Relaxed structures: MgTaGe

In MgTaGe, every Mg atom was replaced by Al or Ca. Each began in the structure of MgTaGe, and the atoms and the lattice relaxed within its symmetry.

MgTaGe (P4/nmm), relaxed in MS1 (VASP):
{"group": "P4/nmm", "origin": 2, "cell": {"a": 3.965, "c": 7.02}, "sites": [["Ge", "2c", 0.25, 0.25, 0.2672], ["Mg", "2c", 0.25, 0.25, 0.6567], ["Ta", "2a", 0.25, 0.75, 0]]}

AlTaGe (P4/nmm), relaxed in PBEsol (our DFT code):
{"group": "P4/nmm", "origin": 2, "cell": {"a": 4.019, "c": 6.412}, "sites": [["Al", "2c", 0.25, 0.25, 0.6869], ["Ge", "2c", 0.25, 0.25, 0.2971], ["Ta", "2a", 0.25, 0.75, 0]]}

AlTaGe (P4/nmm), relaxed in r2SCAN+SOC (our DFT code):
{"group": "P4/nmm", "origin": 2, "cell": {"a": 4.045, "c": 6.407}, "sites": [["Al", "2c", 0.25, 0.25, 0.6875], ["Ge", "2c", 0.25, 0.25, 0.2977], ["Ta", "2a", 0.25, 0.75, 0]]}

CaTaGe (P4/nmm), relaxed in MS1 (VASP):
{"group": "P4/nmm", "origin": 2, "cell": {"a": 4.046, "c": 8.053}, "sites": [["Ca", "2c", 0.25, 0.25, 0.6567], ["Ge", "2c", 0.25, 0.25, 0.2318], ["Ta", "2a", 0.25, 0.75, 0]]}

CaTaGe (P4/nmm), relaxed in r2SCAN+SOC (our DFT code):
{"group": "P4/nmm", "origin": 2, "cell": {"a": 4.064, "c": 7.982}, "sites": [["Ca", "2c", 0.25, 0.25, 0.6573], ["Ge", "2c", 0.25, 0.25, 0.2326], ["Ta", "2a", 0.25, 0.75, 0]]}

AlTaGe (P4/nmm), held on the lattice of MgTaGe, relaxed in r2SCAN (our DFT code):
{"group": "P4/nmm", "origin": 2, "cell": {"a": 3.986, "c": 7.011}, "sites": [["Al", "2c", 0.25, 0.25, 0.6907], ["Ge", "2c", 0.25, 0.25, 0.2954], ["Ta", "2a", 0.25, 0.75, 0]]}

AlTaGe (P4/nmm), held on the lattice of MgTaGe, relaxed in PBEsol (our DFT code):
{"group": "P4/nmm", "origin": 2, "cell": {"a": 3.966, "c": 6.988}, "sites": [["Al", "2c", 0.25, 0.25, 0.6896], ["Ge", "2c", 0.25, 0.25, 0.2945], ["Ta", "2a", 0.25, 0.75, 0]]}

AlTaGe (P4/nmm), held on the lattice of MgTaGe, relaxed in r2SCAN+SOC (our DFT code):
{"group": "P4/nmm", "origin": 2, "cell": {"a": 3.989, "c": 7.001}, "sites": [["Al", "2c", 0.25, 0.25, 0.691], ["Ge", "2c", 0.25, 0.25, 0.2952], ["Ta", "2a", 0.25, 0.75, 0]]}
